Relaxed structures: Ba6NiCu

Films of Ba6NiCu were cut with (10-10) or (11-20) faces. Each has the bulk's composition, and bare surfaces. Indices refer to the conventional cell of the ordered crystal (P-31c). The in-plane lattice was held at the bulk's, and all atoms relaxed.

The (10-10) surface of Ba6NiCu (P-31c), 13.2 Å film, relaxed in r2SCAN:
32
Lattice="7.8481 0 0 0 15.0822 0 0 0 23.9985" pbc="T T F"
Ba 2.517 1.751 6.387
Ba 5.331 5.79 6.387
Ba 2.555 9.221 6.385
Ba 5.293 13.402 6.385
Cu 0 3.771 6.464
Ni 3.892 7.551 8.456
Ni 3.956 15.072 8.456
Ba 6.378 1.932 8.578
Ba 1.47 5.609 8.578
Ba 6.339 9.442 8.664
Ba 1.509 13.181 8.664
Ba 2.534 9.345 10.699
Ba 5.314 13.278 10.699
Ba 2.672 1.803 10.764
Ba 5.176 5.738 10.764
Cu 0 11.312 10.928
Cu 3.924 3.771 13.071
Ba 6.596 9.345 13.234
Ba 1.252 13.279 13.234
Ba 6.458 1.804 13.299
Ba 1.39 5.737 13.299
Ba 2.415 1.901 15.335
Ba 5.433 5.64 15.335
Ba 2.454 9.474 15.42
Ba 5.394 13.15 15.42
Ni 7.816 0.01 15.543
Ni 0.032 7.531 15.543
Cu 3.924 11.312 17.535
Ba 6.479 1.68 17.614
Ba 1.369 5.861 17.614
Ba 6.441 9.292 17.611
Ba 1.407 13.331 17.611

The (10-10) surface of Ba6NiCu (P-31c), 13.2 Å film, relaxed in PBEsol:
32
Lattice="7.62 0 0 0 14.5945 0 0 0 23.9985" pbc="T T F"
Ba 2.5 1.719 6.539
Ba 5.12 5.578 6.539
Ba 2.464 8.953 6.542
Ba 5.156 12.939 6.542
Cu 0 3.649 6.552
Ni 3.767 7.307 8.573
Ni 3.853 14.585 8.573
Ba 6.246 1.868 8.697
Ba 1.374 5.429 8.697
Ba 6.192 9.129 8.739
Ba 1.428 12.763 8.739
Ba 2.596 1.755 10.803
Ba 5.024 5.542 10.803
Ba 2.497 9.05 10.761
Ba 5.123 12.842 10.761
Cu 0 10.946 10.944
Cu 3.81 3.649 13.054
Ba 6.307 1.752 13.237
Ba 1.313 5.545 13.237
Ba 6.406 9.052 13.195
Ba 1.214 12.84 13.195
Ba 2.382 1.832 15.259
Ba 5.238 5.465 15.259
Ba 2.436 9.166 15.302
Ba 5.184 12.726 15.302
Ni 7.576 0.01 15.425
Ni 0.043 7.287 15.425
Cu 3.81 10.946 17.446
Ba 6.274 1.656 17.456
Ba 1.346 5.641 17.456
Ba 6.31 9.016 17.459
Ba 1.31 12.875 17.459

The (11-20) surface of Ba6NiCu (P-31c), 7.6 Å film, relaxed in r2SCAN:
32
Lattice="15.0822 0 0 0 13.5933 0 0 0 19.5147" pbc="T T F"
Ba 1.708 5.598 6.272
Ba 9.249 7.996 6.272
Ba 8.731 3.78 6.824
Ba 1.19 9.814 6.824
Ba 2.554 0.864 6.903
Ba 10.095 12.729 6.903
Cu 11.291 1.85 7.818
Ni 7.459 6.493 7.765
Ni 15 7.1 7.765
Cu 3.75 11.743 7.818
Ba 13.158 4.486 8.308
Ba 5.617 9.107 8.308
Ba 5.188 4.768 8.933
Ba 12.729 8.826 8.933
Ba 6.158 0.115 9.218
Ba 13.699 13.478 9.218
Ba 8.925 6.682 10.297
Ba 1.384 6.912 10.297
Ba 9.894 2.029 10.581
Ba 2.353 11.564 10.581
Ba 1.925 2.311 11.206
Ba 9.466 11.283 11.206
Ni 7.624 0.304 11.75
Cu 3.791 4.946 11.697
Cu 11.332 8.647 11.697
Ni 0.083 13.29 11.75
Ba 12.528 5.933 12.612
Ba 4.987 7.661 12.612
Ba 6.351 3.017 12.691
Ba 13.892 10.576 12.691
Ba 13.374 1.199 13.242
Ba 5.833 12.394 13.242

The (11-20) surface of Ba6NiCu (P-31c), 7.6 Å film, relaxed in PBEsol:
32
Lattice="14.5945 0 0 0 13.1982 0 0 0 19.5147" pbc="T T F"
Ba 1.798 5.512 6.304
Ba 9.095 7.686 6.304
Ba 8.397 3.612 6.823
Ba 1.099 9.586 6.823
Ba 2.369 0.911 7.04
Ba 9.666 12.287 7.04
Cu 10.942 1.773 7.785
Ni 7.221 6.253 7.765
Ni 14.518 6.945 7.765
Cu 3.645 11.425 7.785
Ba 12.765 4.386 8.255
Ba 5.467 8.812 8.255
Ba 5.022 4.593 9.022
Ba 12.319 8.605 9.022
Ba 5.903 0.155 9.278
Ba 13.2 13.043 9.278
Ba 8.692 6.444 10.237
Ba 1.394 6.754 10.237
Ba 9.573 2.006 10.493
Ba 2.276 11.192 10.493
Ba 1.83 2.213 11.259
Ba 9.127 10.985 11.259
Ni 7.374 0.346 11.749
Cu 3.652 4.826 11.729
Cu 10.95 8.372 11.729
Ni 0.077 12.853 11.749
Ba 12.226 5.688 12.475
Ba 4.928 7.51 12.475
Ba 6.198 2.987 12.691
Ba 13.495 10.211 12.691
Ba 12.797 1.087 13.211
Ba 5.5 12.111 13.211

The (11-20) surface of Ba6NiCu (P-31c), 7.6 Å film, relaxed in r2SCAN+rVV10:
32
Lattice="14.9336 0 0 0 13.432 0 0 0 19.5147" pbc="T T F"
Ba 1.744 5.549 6.286
Ba 9.211 7.883 6.286
Ba 8.616 3.707 6.796
Ba 1.15 9.725 6.796
Ba 2.515 0.883 6.907
Ba 9.982 12.549 6.907
Cu 11.178 1.821 7.809
Ni 7.389 6.395 7.769
Ni 14.855 7.036 7.769
Cu 3.711 11.611 7.809
Ba 13.032 4.444 8.292
Ba 5.566 8.988 8.292
Ba 5.146 4.682 8.96
Ba 12.613 8.75 8.96
Ba 6.088 0.115 9.22
Ba 13.554 13.317 9.22
Ba 8.846 6.601 10.295
Ba 1.379 6.831 10.295
Ba 9.787 2.034 10.555
Ba 2.321 11.398 10.555
Ba 1.901 2.272 11.223
Ba 9.368 11.16 11.223
Ni 7.545 0.32 11.745
Cu 3.756 4.895 11.706
Cu 11.223 8.537 11.706
Ni 0.078 13.111 11.745
Ba 12.418 5.833 12.607
Ba 4.952 7.599 12.607
Ba 6.317 3.009 12.719
Ba 13.784 10.423 12.719
Ba 13.189 1.167 13.228
Ba 5.722 12.265 13.228
